Relaxed structures from a DFT study of interstitial N in TiO2 (P42/mnm)

They can include metastable forms and reference structures, such as a clean host or a free molecule. Learned potentials proposed many of the starting structures, and made any amorphous part.

A periodic cell (NO52Ti26, net moment 1 μB), relaxed in HSE06:
79
Lattice="9.1927 0 -2.9531 0 4.5963 -8.8593 4.5963 9.1927 0" pbc="T T T"
O 9.909 7.835 -10.813
O 8.355 5.516 -10.347
Ti 6.876 6.93 -10.341
O 8.348 10.055 -10.327
Ti 11.51 11.493 -10.302
O 10.123 12.892 -10.313
N 10.49 8.404 -9.806
Ti 0.052 4.631 -8.862
Ti 9.188 4.635 -8.87
O 1.528 5.826 -8.945
O 3.212 7.778 -8.851
O 12.422 12.387 -8.852
Ti 4.621 4.566 -8.824
O 6.049 6.003 -8.846
O 10.641 5.978 -8.825
O 7.831 7.818 -8.839
Ti 4.626 9.185 -8.84
O 6.035 10.583 -8.83
O 10.568 10.699 -8.795
O 7.821 12.371 -8.844
Ti 9.028 9.343 -8.74
O 0.906 3.695 -7.365
O 3.762 5.466 -7.369
O 8.327 5.495 -7.388
Ti 2.359 6.846 -7.388
Ti 6.934 6.867 -7.366
Ti 11.469 6.929 -7.364
O 5.526 8.302 -7.377
O 12.905 10.075 -7.37
Ti 11.498 11.5 -7.37
O 5.53 3.724 -7.345
O 10.107 8.309 -7.295
O 3.704 10.048 -7.333
O 8.315 10.127 -7.257
Ti 6.852 11.538 -7.336
Ti 9.296 4.535 -5.961
O 3.201 3.207 -5.882
O 7.816 3.197 -5.89
Ti 4.619 4.612 -5.875
O 6.016 6.027 -5.885
O 10.64 5.99 -5.883
O 7.807 7.794 -5.884
Ti 4.592 9.125 -5.91
O 6.036 10.602 -5.878
O 10.624 10.6 -5.881
O 3.399 7.678 -5.781
Ti 9.291 9.167 -5.835
O 10.089 3.711 -4.452
O 8.303 5.518 -4.49
O 8.333 0.905 -4.403
Ti 2.37 2.246 -4.427
Ti 6.923 2.343 -4.416
O 0.918 3.696 -4.437
O 5.492 3.698 -4.424
O 3.729 5.462 -4.379
Ti 11.562 6.895 -4.409
Ti 6.88 6.985 -4.426
O 5.55 8.333 -4.37
O 10.124 8.285 -4.384
O 8.331 10.082 -4.375
Ti 9.102 4.763 -3.089
O 7.697 3.264 -2.979
Ti 4.606 4.616 -2.958
Ti 4.579 9.249 -2.956
O 1.418 1.409 -2.934
O 6.04 1.397 -2.924
O 3.225 3.181 -2.933
O 6.042 5.983 -2.936
O 10.605 5.967 -2.922
O 3.213 7.79 -2.917
O 7.825 7.772 -2.919
O 12.406 7.76 -2.921
Ti 9.227 9.203 -2.893
O 3.765 0.898 -1.463
Ti 2.325 2.304 -1.478
Ti 6.849 6.943 -1.467
O 5.487 8.253 -1.486
O 5.506 3.691 -1.432
O 3.736 5.487 -1.448

A periodic cell (NO52Ti26, charge -1), relaxed in HSE06:
79
Lattice="9.1927 0 -2.9531 0 4.5963 -8.8593 4.5963 9.1927 0" pbc="T T T"
Ti 9.177 4.597 -11.8
O 8.28 5.441 -10.304
Ti 6.912 6.882 -10.323
O 10.126 8.422 -10.266
O 8.294 10.103 -10.332
Ti 11.518 11.499 -10.32
O 10.114 12.875 -10.316
O 10.587 5.98 -8.874
O 7.802 7.786 -8.857
Ti 9.204 4.542 -8.831
Ti 4.605 4.608 -8.844
N 1.812 5.531 -8.845
O 6.022 5.994 -8.842
O 3.182 7.778 -8.849
Ti 4.555 9.115 -8.844
Ti 9.198 9.201 -8.85
O 6.014 10.582 -8.841
O 10.599 10.621 -8.83
O 7.774 12.403 -8.845
O 12.389 12.365 -8.831
O 5.508 3.682 -7.367
O 8.299 5.497 -7.382
Ti 2.235 6.842 -7.392
Ti 6.937 6.859 -7.362
O 5.489 8.28 -7.377
O 10.091 8.303 -7.376
O 3.704 10.066 -7.368
O 12.893 10.063 -7.381
Ti 6.86 11.455 -7.361
Ti 11.494 11.457 -7.364
O 3.814 5.5 -7.325
O 8.303 10.095 -7.347
O 5.444 12.812 -7.318
O 3.195 3.186 -5.881
O 7.811 3.185 -5.883
Ti 4.623 4.579 -5.914
Ti 9.202 4.581 -5.877
O 6.039 5.982 -5.881
O 10.598 6.023 -5.911
O 3.208 7.757 -5.893
O 7.802 7.789 -5.896
Ti 4.6 9.162 -5.907
Ti 9.193 9.173 -5.906
O 6.013 10.568 -5.879
O 10.604 10.595 -5.887
O 10.131 3.822 -4.471
Ti 2.359 2.293 -4.408
Ti 6.883 2.308 -4.411
O 0.9 3.691 -4.409
O 5.513 3.683 -4.401
O 3.708 5.468 -4.413
O 8.301 5.506 -4.404
Ti 2.336 6.893 -4.439
Ti 6.891 6.887 -4.4
Ti 11.474 6.88 -4.441
O 5.498 8.279 -4.426
O 10.113 8.289 -4.433
O 12.883 10.033 -4.444
O 8.314 10.075 -4.412
O 3.194 7.767 -2.971
O 1.396 1.379 -2.919
O 6.047 1.39 -2.949
O 10.053 1.961 -2.943
O 3.209 3.16 -2.949
O 7.804 3.202 -2.934
Ti 4.585 4.58 -2.935
Ti 9.195 4.643 -2.926
O 6.009 5.982 -2.949
O 10.601 6.021 -2.944
O 7.795 7.793 -2.935
O 12.407 7.764 -2.942
Ti 4.589 9.168 -2.946
Ti 9.206 9.165 -2.924
O 3.821 0.905 -1.506
O 5.488 3.681 -1.459
O 3.705 5.469 -1.471
O 5.441 8.215 -1.515
Ti 2.235 2.242 -1.446
Ti 6.861 6.899 -1.441

A periodic cell (NO52Ti26, charge -2, net moment 1 μB), relaxed in HSE06:
79
Lattice="9.1927 0 -2.9531 0 4.5963 -8.8593 4.5963 9.1927 0" pbc="T T T"
O 8.313 10.047 -10.356
Ti 11.456 11.523 -10.395
O 8.313 5.471 -10.333
Ti 6.883 6.804 -10.329
O 10.082 12.881 -10.326
O 10.187 8.428 -10.212
Ti 4.368 4.666 -8.855
Ti 0.217 4.775 -8.864
N 2.105 5.388 -8.865
O 6.012 5.999 -8.861
O 10.616 5.979 -8.89
O 3.208 7.798 -8.862
O 7.798 7.778 -8.864
Ti 4.597 9.133 -8.855
O 6.029 10.566 -8.857
O 7.828 12.346 -8.859
O 12.392 12.374 -8.86
Ti 9.185 4.519 -8.841
Ti 9.183 9.222 -8.84
O 10.582 10.634 -8.828
O 5.489 3.699 -7.392
O 8.309 5.493 -7.425
Ti 2.251 6.811 -7.443
Ti 6.88 6.915 -7.403
O 5.506 8.276 -7.385
O 10.098 8.303 -7.386
O 3.714 10.073 -7.375
O 8.302 10.083 -7.352
O 12.903 10.072 -7.392
Ti 11.466 11.503 -7.412
O 5.47 12.839 -7.375
O 3.857 5.56 -7.261
Ti 6.847 11.447 -7.332
O 3.202 3.182 -5.904
O 7.798 3.2 -5.907
Ti 4.689 4.531 -5.907
Ti 9.181 4.691 -5.902
O 6.074 5.966 -5.881
O 10.591 6.036 -5.942
O 3.214 7.766 -5.9
O 7.817 7.77 -5.908
Ti 4.502 9.189 -5.894
Ti 9.212 9.171 -5.903
O 6.015 10.582 -5.898
O 10.619 10.595 -5.907
O 10.183 3.821 -4.564
Ti 6.972 2.245 -4.468
Ti 2.322 6.861 -4.458
O 10.118 8.284 -4.457
Ti 2.337 2.289 -4.396
O 0.904 3.689 -4.444
O 5.512 3.68 -4.404
O 3.721 5.471 -4.411
O 8.332 5.471 -4.406
Ti 6.948 6.856 -4.433
Ti 11.556 6.872 -4.397
O 5.513 8.281 -4.431
O 8.32 10.068 -4.439
O 12.927 10.077 -4.448
O 6.071 1.369 -2.977
O 3.214 3.171 -2.966
O 7.765 3.224 -2.957
Ti 9.309 4.343 -2.959
Ti 4.577 4.533 -2.966
O 6.03 5.982 -2.955
O 10.62 5.979 -2.957
O 3.209 7.767 -2.971
O 12.368 7.766 -2.955
Ti 4.641 9.074 -2.952
Ti 9.254 9.128 -2.957
O 1.424 1.382 -2.934
O 10.008 2.162 -2.947
O 7.814 7.772 -2.942
O 3.858 0.964 -1.596
O 5.493 3.68 -1.469
O 3.721 5.479 -1.482
Ti 6.941 6.768 -1.494
O 5.472 8.246 -1.495
Ti 2.241 2.214 -1.418

A periodic cell (NO52Ti26, charge -3), relaxed in HSE06:
79
Lattice="9.1927 0 -2.9531 0 4.5963 -8.8593 4.5963 9.1927 0" pbc="T T T"
O 8.305 10.01 -10.357
Ti 11.428 11.514 -10.41
O 8.344 5.494 -10.349
Ti 6.878 6.783 -10.321
O 10.05 12.866 -10.34
O 10.201 8.427 -10.175
Ti 9.174 4.521 -8.857
Ti 4.207 4.706 -8.861
Ti 0.382 4.878 -8.868
N 2.29 5.363 -8.866
O 5.988 6.001 -8.868
O 10.619 5.984 -8.893
O 3.218 7.833 -8.862
O 7.788 7.768 -8.859
Ti 4.616 9.153 -8.853
O 6.016 10.562 -8.857
O 7.857 12.251 -8.858
O 12.38 12.379 -8.872
Ti 9.182 9.221 -8.836
O 10.559 10.632 -8.81
Ti 2.268 6.822 -7.47
O 5.464 3.692 -7.378
O 8.297 5.49 -7.445
Ti 6.86 6.908 -7.409
O 5.505 8.278 -7.376
O 10.095 8.296 -7.382
O 3.708 10.077 -7.366
O 12.901 10.08 -7.38
Ti 11.44 11.527 -7.416
O 5.498 12.87 -7.402
O 8.286 10.063 -7.337
Ti 6.862 11.447 -7.323
O 3.864 5.602 -7.201
O 10.576 6.036 -5.956
O 3.197 3.179 -5.907
O 7.785 3.203 -5.915
Ti 4.69 4.524 -5.913
Ti 9.175 4.699 -5.909
O 6.08 5.955 -5.874
O 3.215 7.78 -5.883
O 7.814 7.758 -5.907
Ti 4.494 9.201 -5.88
Ti 9.204 9.161 -5.892
O 6.003 10.588 -5.901
O 10.624 10.583 -5.904
O 10.191 3.82 -4.607
Ti 6.982 2.232 -4.469
O 0.896 3.688 -4.462
Ti 2.313 6.856 -4.474
O 10.11 8.269 -4.464
O 8.311 10.064 -4.452
O 8.369 0.911 -4.433
Ti 2.321 2.278 -4.378
O 5.506 3.672 -4.398
O 3.718 5.475 -4.399
O 8.325 5.454 -4.414
Ti 6.954 6.841 -4.43
Ti 11.544 6.853 -4.393
O 5.514 8.285 -4.42
O 6.086 1.348 -2.986
O 3.21 3.183 -2.979
O 7.725 3.235 -2.959
Ti 9.324 4.253 -2.96
Ti 4.578 4.531 -2.972
O 10.606 5.94 -2.96
O 6.025 5.981 -2.953
O 12.317 7.735 -2.953
O 3.213 7.769 -2.957
O 1.426 1.388 -2.932
O 9.996 2.277 -2.948
O 7.815 7.755 -2.942
Ti 4.631 9.066 -2.939
Ti 9.268 9.12 -2.945
O 3.863 1.007 -1.666
O 5.49 3.678 -1.466
O 3.72 5.48 -1.482
Ti 6.965 6.749 -1.492
O 5.505 8.277 -1.471
Ti 2.254 2.228 -1.393

A periodic cell (NO52Ti26, charge +3), relaxed in DD-RSH-CAM:
79
Lattice="9.1927 0 -2.9531 0 4.5963 -8.8593 4.5963 9.1927 0" pbc="T T T"
Ti 6.929 6.962 -10.449
O 10.12 8.288 -10.393
O 8.324 10.062 -10.356
O 8.271 5.546 -10.34
Ti 11.379 11.577 -10.342
O 10.107 12.942 -10.315
Ti 9.363 9.087 -8.998
O 5.853 10.527 -9.033
O 1.375 6.006 -8.86
O 10.578 6.028 -8.854
O 6.054 6.07 -8.854
O 7.83 7.865 -8.853
Ti 4.546 8.971 -8.942
O 10.687 10.58 -8.908
O 12.428 12.391 -8.867
Ti 9.122 4.738 -8.804
Ti 4.829 4.775 -8.815
O 3.172 7.744 -8.847
O 7.972 12.076 -8.726
N 7.645 11.316 -7.808
O 8.396 10.397 -7.541
O 5.528 3.744 -7.387
O 0.834 3.819 -7.385
O 3.712 5.468 -7.402
O 8.304 5.535 -7.365
Ti 2.303 6.761 -7.394
Ti 6.987 7.038 -7.392
O 5.492 8.296 -7.396
O 10.061 8.367 -7.375
O 12.892 10.039 -7.375
O 3.9 10.194 -7.378
Ti 5.488 11.248 -7.391
Ti 11.611 11.446 -7.412
Ti 11.494 6.875 -7.316
O 7.813 3.181 -5.929
Ti 4.601 4.538 -5.93
Ti 9.238 4.528 -5.93
O 10.602 6.019 -5.905
O 6.047 6.064 -5.92
O 3.166 7.772 -5.927
O 7.817 7.857 -5.91
O 10.598 10.617 -5.914
Ti 4.544 8.988 -5.819
O 5.95 10.525 -5.804
O 3.296 3.275 -5.704
Ti 9.376 9.118 -5.743
Ti 2.372 2.34 -4.515
Ti 6.833 2.34 -4.463
O 0.885 3.736 -4.451
Ti 6.925 6.848 -4.538
O 12.884 10.09 -4.456
O 5.535 3.748 -4.422
O 10.097 3.713 -4.448
O 3.717 5.536 -4.41
O 8.32 5.511 -4.446
Ti 11.595 6.827 -4.419
O 5.48 8.261 -4.4
O 10.115 8.303 -4.376
O 8.332 10.072 -4.416
Ti 9.084 0.106 -2.997
O 6.016 1.454 -2.952
O 7.808 3.217 -2.987
Ti 4.497 4.556 -3.016
Ti 9.162 4.677 -2.993
O 6.004 5.987 -2.989
O 1.404 1.387 -2.926
O 3.189 3.169 -2.943
O 10.624 6.018 -2.935
O 3.183 7.777 -2.934
O 7.78 7.79 -2.919
O 12.442 7.771 -2.945
Ti 4.662 9.203 -2.923
Ti 9.051 9.218 -2.883
Ti 6.782 6.817 -1.637
Ti 2.212 2.281 -1.514
O 5.471 3.674 -1.51
O 3.66 5.422 -1.501
O 5.504 8.305 -1.456
O 3.696 0.864 -1.416

A periodic cell (NO52Ti26, charge +2, net moment 1 μB), relaxed in DD-RSH-CAM:
79
Lattice="9.1927 0 -2.9531 0 4.5963 -8.8593 4.5963 9.1927 0" pbc="T T T"
Ti 6.907 6.937 -10.412
O 10.108 8.288 -10.388
O 8.319 10.042 -10.384
O 8.266 5.532 -10.335
Ti 11.409 11.57 -10.346
O 10.115 12.93 -10.338
O 5.863 10.514 -9.08
Ti 9.316 9.111 -8.959
O 1.377 6.002 -8.851
O 6.02 6.028 -8.852
O 10.579 6.021 -8.851
O 7.807 7.826 -8.862
Ti 4.545 9.008 -8.94
O 10.705 10.568 -8.923
O 12.395 12.412 -8.85
Ti 4.762 4.695 -8.819
Ti 9.114 4.722 -8.792
O 3.17 7.758 -8.839
O 7.982 12.092 -8.836
N 7.699 11.361 -7.77
O 8.444 10.309 -7.586
O 5.502 3.718 -7.37
O 0.816 3.793 -7.383
O 3.698 5.459 -7.399
O 8.295 5.528 -7.361
Ti 2.279 6.784 -7.393
Ti 6.945 7.004 -7.39
O 5.495 8.306 -7.399
O 10.06 8.353 -7.383
O 12.894 10.047 -7.376
O 3.957 10.238 -7.384
Ti 5.65 11.239 -7.406
Ti 11.589 11.45 -7.408
Ti 11.497 6.881 -7.327
O 7.803 3.183 -5.926
Ti 9.232 4.533 -5.91
Ti 4.588 4.556 -5.927
O 10.595 6.022 -5.916
O 6.031 6.053 -5.915
O 3.167 7.787 -5.931
O 7.796 7.855 -5.922
O 10.603 10.622 -5.909
Ti 4.546 9.02 -5.822
Ti 9.318 9.157 -5.796
O 5.979 10.516 -5.782
O 3.28 3.326 -5.628
Ti 6.834 2.347 -4.456
Ti 2.368 2.353 -4.48
O 10.096 3.703 -4.451
Ti 6.926 6.833 -4.516
O 12.886 10.094 -4.456
O 0.868 3.73 -4.444
O 5.544 3.755 -4.413
O 8.322 5.504 -4.445
O 3.734 5.567 -4.396
Ti 11.561 6.843 -4.424
O 5.476 8.266 -4.403
O 10.085 8.318 -4.419
O 8.326 10.087 -4.421
Ti 9.082 0.106 -3
O 6.006 1.436 -2.958
O 7.802 3.193 -2.971
Ti 4.537 4.599 -3.004
Ti 9.175 4.63 -2.974
O 6.019 5.992 -2.98
O 12.41 7.794 -2.973
O 1.404 1.392 -2.916
O 3.197 3.175 -2.916
O 10.633 6.011 -2.936
O 3.176 7.787 -2.938
O 7.795 7.794 -2.944
Ti 4.668 9.191 -2.919
Ti 9.094 9.227 -2.913
Ti 6.858 6.843 -1.597
Ti 2.245 2.276 -1.511
O 5.463 3.668 -1.506
O 3.653 5.436 -1.503
O 5.508 8.319 -1.452
O 3.687 0.847 -1.428

A periodic cell (NO52Ti26, charge +1), relaxed in DD-RSH-CAM:
79
Lattice="9.1927 0 -2.9531 0 4.5963 -8.8593 4.5963 9.1927 0" pbc="T T T"
O 8.273 5.426 -10.342
Ti 6.824 6.891 -10.312
O 10.083 8.269 -10.331
O 8.287 10.02 -10.334
Ti 11.332 11.528 -10.286
O 10.061 12.917 -10.32
O 1.292 5.954 -8.938
O 6.001 6.011 -8.867
O 3.193 7.729 -8.876
Ti 9.233 9.053 -8.854
O 7.907 12.234 -8.898
O 12.41 12.362 -8.887
Ti 4.357 4.638 -8.8
Ti 9.115 4.728 -8.756
O 10.579 6.016 -8.804
O 7.8 7.744 -8.846
Ti 4.518 9.165 -8.84
O 5.988 10.615 -8.842
O 10.595 10.588 -8.846
N 2.073 5.073 -8.191
O 1.24 4.08 -7.684
O 5.49 3.682 -7.389
O 8.302 5.482 -7.37
Ti 6.783 6.92 -7.389
O 5.486 8.291 -7.373
O 10.104 8.29 -7.367
O 3.686 10.038 -7.39
O 8.316 10.025 -7.377
O 12.91 10.074 -7.389
Ti 7.044 11.319 -7.431
Ti 11.489 11.523 -7.396
Ti 2.304 6.836 -7.317
O 4.014 5.652 -7.217
O 5.982 10.659 -5.966
O 3.22 3.186 -5.941
O 7.79 3.19 -5.907
Ti 9.206 4.527 -5.862
Ti 4.707 4.566 -5.903
O 10.603 5.967 -5.89
O 3.196 7.782 -5.863
O 7.808 7.788 -5.909
Ti 4.519 9.227 -5.911
Ti 9.271 9.181 -5.862
O 10.601 10.604 -5.91
O 6.12 5.972 -5.847
Ti 2.3 2.322 -4.533
O 0.882 3.712 -4.454
Ti 11.432 6.803 -4.452
Ti 6.997 6.932 -4.479
O 12.857 10.071 -4.485
Ti 6.872 2.317 -4.414
O 5.532 3.696 -4.38
O 10.097 3.666 -4.439
O 3.745 5.475 -4.412
O 8.337 5.477 -4.418
Ti 2.399 6.887 -4.387
O 5.516 8.311 -4.443
O 10.086 8.284 -4.407
O 8.308 10.077 -4.442
Ti 13.473 9.147 -3.061
O 1.427 1.417 -2.991
O 6.004 1.389 -2.954
O 3.199 3.203 -2.999
O 7.802 3.152 -2.957
Ti 4.722 9.192 -3.005
Ti 9.122 4.597 -2.894
Ti 4.671 4.668 -2.948
O 6.019 5.996 -2.945
O 10.58 5.982 -2.938
O 3.187 7.747 -2.925
O 12.358 7.734 -2.934
O 7.796 7.782 -2.923
Ti 9.176 9.191 -2.932
Ti 2.356 2.424 -1.605
O 3.678 0.902 -1.483
O 5.491 3.694 -1.471
O 3.698 5.458 -1.461
Ti 6.844 6.891 -1.486
O 5.463 8.29 -1.495

A periodic cell (NO52Ti26, net moment 1 μB), relaxed in DD-RSH-CAM:
79
Lattice="9.1927 0 -2.9531 0 4.5963 -8.8593 4.5963 9.1927 0" pbc="T T T"
O 9.923 7.844 -10.825
O 8.357 5.512 -10.345
Ti 6.878 6.93 -10.339
O 8.355 10.048 -10.324
Ti 11.511 11.494 -10.301
O 10.119 12.894 -10.312
N 10.492 8.4 -9.809
Ti 0.05 4.632 -8.862
Ti 9.193 4.631 -8.867
O 1.525 5.834 -8.946
O 3.216 7.77 -8.852
O 12.418 12.385 -8.853
Ti 4.62 4.568 -8.824
O 6.049 6.009 -8.847
O 10.643 5.981 -8.826
O 7.826 7.819 -8.838
Ti 4.626 9.184 -8.84
O 6.035 10.59 -8.83
O 10.576 10.698 -8.795
O 7.816 12.37 -8.844
Ti 9.034 9.339 -8.736
O 0.906 3.701 -7.367
O 3.764 5.463 -7.367
O 8.328 5.496 -7.391
Ti 2.359 6.843 -7.387
Ti 6.932 6.871 -7.366
Ti 11.475 6.929 -7.365
O 5.52 8.306 -7.374
O 12.911 10.073 -7.366
Ti 11.501 11.502 -7.368
O 5.527 3.723 -7.348
O 10.103 8.313 -7.295
O 3.708 10.044 -7.337
O 8.316 10.127 -7.261
Ti 6.854 11.54 -7.334
Ti 9.286 4.543 -5.961
O 3.202 3.205 -5.881
O 7.811 3.196 -5.89
Ti 4.622 4.61 -5.876
O 6.021 6.026 -5.886
O 10.639 5.995 -5.884
O 7.803 7.791 -5.882
Ti 4.59 9.128 -5.903
O 6.037 10.608 -5.879
O 10.625 10.604 -5.88
O 3.393 7.683 -5.777
Ti 9.285 9.169 -5.837
O 10.087 3.717 -4.458
O 8.303 5.512 -4.485
O 8.334 0.899 -4.406
Ti 2.366 2.25 -4.427
Ti 6.919 2.339 -4.417
O 0.913 3.7 -4.436
O 5.493 3.702 -4.421
O 3.734 5.46 -4.382
Ti 11.558 6.891 -4.409
Ti 6.878 6.979 -4.425
O 5.546 8.332 -4.372
O 10.12 8.29 -4.386
O 8.334 10.08 -4.377
Ti 9.106 4.755 -3.084
O 7.702 3.252 -2.979
Ti 4.605 4.613 -2.954
Ti 4.585 9.244 -2.955
O 1.425 1.409 -2.936
O 6.038 1.402 -2.923
O 3.222 3.177 -2.935
O 6.039 5.991 -2.934
O 10.605 5.971 -2.924
O 3.212 7.785 -2.917
O 7.819 7.77 -2.92
O 12.401 7.756 -2.922
Ti 9.226 9.202 -2.897
O 3.765 0.891 -1.462
Ti 2.326 2.3 -1.477
Ti 6.849 6.943 -1.467
O 5.486 8.26 -1.483
O 5.508 3.698 -1.436
O 3.735 5.481 -1.448

A periodic cell (NO52Ti26, charge -1), relaxed in DD-RSH-CAM:
79
Lattice="9.1927 0 -2.9531 0 4.5963 -8.8593 4.5963 9.1927 0" pbc="T T T"
Ti 13.764 13.779 -11.799
O 8.286 5.439 -10.307
Ti 6.912 6.883 -10.322
O 10.12 8.422 -10.267
O 8.296 10.101 -10.331
Ti 11.516 11.494 -10.321
O 10.112 12.874 -10.317
O 10.595 5.987 -8.875
O 7.798 7.783 -8.855
Ti 9.2 9.2 -8.851
Ti 9.205 4.543 -8.836
Ti 4.606 4.603 -8.845
N 1.804 5.531 -8.846
O 6.026 5.994 -8.845
O 3.178 7.781 -8.85
Ti 4.558 9.122 -8.847
O 6.017 10.588 -8.84
O 10.602 10.621 -8.828
O 7.777 12.394 -8.844
O 12.387 12.363 -8.834
O 5.509 3.685 -7.368
O 8.304 5.492 -7.384
Ti 2.238 6.847 -7.4
Ti 6.937 6.859 -7.367
O 5.486 8.287 -7.378
O 10.088 8.305 -7.376
O 3.708 10.061 -7.368
O 12.899 10.062 -7.379
Ti 6.865 11.456 -7.359
Ti 11.496 11.458 -7.363
O 3.815 5.492 -7.328
O 8.308 10.089 -7.345
O 5.443 12.818 -7.324
O 3.195 3.182 -5.881
O 7.805 3.181 -5.882
Ti 4.62 4.583 -5.913
Ti 9.203 4.581 -5.878
O 6.039 5.99 -5.882
O 10.601 6.024 -5.913
O 3.204 7.754 -5.895
O 7.797 7.783 -5.897
Ti 4.602 9.162 -5.905
Ti 9.193 9.171 -5.904
O 6.017 10.572 -5.881
O 10.61 10.595 -5.885
O 10.123 3.824 -4.469
Ti 2.357 2.294 -4.41
Ti 6.881 2.31 -4.41
O 0.895 3.698 -4.41
O 5.509 3.689 -4.4
O 3.712 5.466 -4.414
O 8.302 5.504 -4.405
Ti 2.335 6.892 -4.44
Ti 6.891 6.887 -4.397
Ti 11.473 6.881 -4.44
O 5.494 8.286 -4.424
O 10.109 8.29 -4.432
O 12.888 10.032 -4.438
O 8.317 10.071 -4.413
O 3.19 7.767 -2.967
O 1.405 1.389 -2.919
O 6.047 1.393 -2.947
O 10.061 1.966 -2.942
O 3.204 3.156 -2.947
O 7.8 3.197 -2.933
Ti 4.584 4.579 -2.934
Ti 9.194 4.643 -2.926
O 6.012 5.984 -2.947
O 10.604 6.018 -2.944
O 7.792 7.79 -2.935
O 12.401 7.751 -2.942
Ti 4.591 9.171 -2.944
Ti 9.202 9.166 -2.925
O 3.821 0.897 -1.504
O 5.487 3.686 -1.46
O 3.707 5.467 -1.471
O 5.438 8.223 -1.51
Ti 2.236 2.248 -1.439
Ti 6.863 6.899 -1.444

A periodic cell (NO52Ti26, charge -2, net moment 1 μB), relaxed in DD-RSH-CAM:
79
Lattice="9.1927 0 -2.9531 0 4.5963 -8.8593 4.5963 9.1927 0" pbc="T T T"
O 8.31 10.052 -10.351
Ti 11.462 11.515 -10.393
O 8.318 5.474 -10.334
Ti 6.888 6.814 -10.33
O 10.086 12.876 -10.331
O 10.173 8.431 -10.214
Ti 4.399 4.647 -8.855
Ti 0.224 4.785 -8.865
N 2.095 5.395 -8.865
O 6.023 6.002 -8.864
O 10.617 5.982 -8.888
O 3.207 7.793 -8.861
O 7.796 7.777 -8.863
Ti 4.596 9.137 -8.856
O 6.028 10.575 -8.855
O 7.828 12.347 -8.858
O 12.39 12.372 -8.86
Ti 9.181 4.522 -8.849
Ti 9.186 9.226 -8.841
O 10.586 10.632 -8.827
O 5.495 3.695 -7.386
O 8.31 5.49 -7.424
Ti 2.246 6.812 -7.446
Ti 6.885 6.913 -7.403
O 5.505 8.278 -7.387
O 10.095 8.305 -7.386
O 3.72 10.064 -7.375
O 12.908 10.066 -7.393
Ti 11.473 11.501 -7.409
O 5.472 12.846 -7.374
O 3.858 5.541 -7.275
O 8.304 10.083 -7.35
Ti 6.851 11.451 -7.333
O 3.201 3.179 -5.902
O 7.797 3.19 -5.907
Ti 4.684 4.54 -5.906
Ti 9.187 4.684 -5.906
O 6.068 5.975 -5.884
O 10.595 6.032 -5.947
O 3.215 7.763 -5.901
O 7.812 7.77 -5.907
Ti 4.513 9.181 -5.894
Ti 9.21 9.17 -5.904
O 6.02 10.586 -5.897
O 10.624 10.593 -5.906
O 10.171 3.826 -4.56
Ti 6.965 2.247 -4.464
Ti 2.321 6.864 -4.46
O 10.114 8.285 -4.456
Ti 2.333 2.289 -4.395
O 0.9 3.694 -4.445
O 5.51 3.684 -4.406
O 3.725 5.468 -4.413
O 8.328 5.471 -4.413
Ti 6.946 6.855 -4.43
Ti 11.55 6.869 -4.402
O 5.509 8.284 -4.43
O 8.324 10.065 -4.436
O 12.929 10.078 -4.447
O 6.068 1.373 -2.974
O 3.214 3.168 -2.966
O 7.763 3.223 -2.959
Ti 9.299 4.355 -2.958
Ti 4.577 4.531 -2.965
O 6.032 5.986 -2.953
O 10.622 5.977 -2.959
O 12.358 7.748 -2.958
O 3.207 7.766 -2.972
Ti 9.252 9.131 -2.957
O 1.426 1.386 -2.935
O 10.011 2.175 -2.947
O 7.812 7.767 -2.942
Ti 4.634 9.082 -2.949
O 3.86 0.943 -1.583
O 5.491 3.684 -1.469
O 3.721 5.472 -1.483
Ti 6.937 6.776 -1.492
O 5.471 8.255 -1.496
Ti 2.237 2.216 -1.413

A periodic cell (NO52Ti26, charge -3), relaxed in DD-RSH-CAM:
79
Lattice="9.1927 0 -2.9531 0 4.5963 -8.8593 4.5963 9.1927 0" pbc="T T T"
Ti 11.42 11.51 -10.411
O 8.351 5.495 -10.35
Ti 6.885 6.792 -10.321
O 8.303 10.013 -10.348
O 10.045 12.862 -10.349
O 10.193 8.431 -10.173
Ti 9.164 4.522 -8.868
Ti 4.197 4.701 -8.86
Ti 0.397 4.887 -8.868
N 2.296 5.377 -8.865
O 5.992 6.016 -8.872
O 10.62 5.99 -8.889
O 3.221 7.831 -8.862
O 7.784 7.77 -8.856
Ti 4.614 9.16 -8.855
O 6.013 10.564 -8.854
O 7.853 12.253 -8.856
O 12.375 12.372 -8.872
Ti 9.186 9.225 -8.833
O 10.565 10.631 -8.808
Ti 2.268 6.83 -7.466
O 5.466 3.689 -7.365
O 8.301 5.483 -7.441
Ti 6.863 6.904 -7.413
O 5.502 8.282 -7.381
O 10.091 8.299 -7.379
O 3.714 10.067 -7.365
O 12.906 10.071 -7.382
Ti 11.44 11.534 -7.406
O 5.497 12.874 -7.4
O 8.284 10.063 -7.336
Ti 6.864 11.449 -7.326
O 3.864 5.597 -7.204
O 10.58 6.033 -5.959
O 3.194 3.176 -5.909
O 7.782 3.197 -5.912
Ti 4.686 4.536 -5.91
Ti 9.183 4.69 -5.912
O 6.08 5.964 -5.876
O 3.214 7.782 -5.881
O 7.809 7.757 -5.907
Ti 4.501 9.19 -5.876
Ti 9.198 9.159 -5.894
O 6.003 10.591 -5.903
O 10.625 10.584 -5.897
O 10.183 3.822 -4.602
Ti 6.981 2.229 -4.465
O 0.888 3.693 -4.467
Ti 2.315 6.857 -4.474
O 10.103 8.27 -4.466
O 8.311 10.06 -4.453
O 8.374 0.908 -4.433
Ti 2.318 2.281 -4.382
O 5.507 3.675 -4.403
O 3.721 5.474 -4.398
O 8.325 5.452 -4.424
Ti 6.959 6.837 -4.426
Ti 11.537 6.847 -4.392
O 5.509 8.287 -4.417
O 6.089 1.349 -2.983
O 10.011 2.283 -2.952
O 3.212 3.18 -2.983
O 7.733 3.227 -2.961
Ti 9.323 4.249 -2.957
Ti 4.578 4.525 -2.974
O 10.603 5.929 -2.962
O 6.028 5.982 -2.95
O 12.304 7.715 -2.957
O 3.214 7.765 -2.954
O 1.433 1.392 -2.937
O 7.814 7.749 -2.94
Ti 4.623 9.073 -2.936
Ti 9.27 9.125 -2.947
O 3.867 0.998 -1.662
O 5.488 3.682 -1.47
O 3.722 5.474 -1.486
Ti 6.967 6.746 -1.491
O 5.501 8.285 -1.473
Ti 2.26 2.234 -1.398
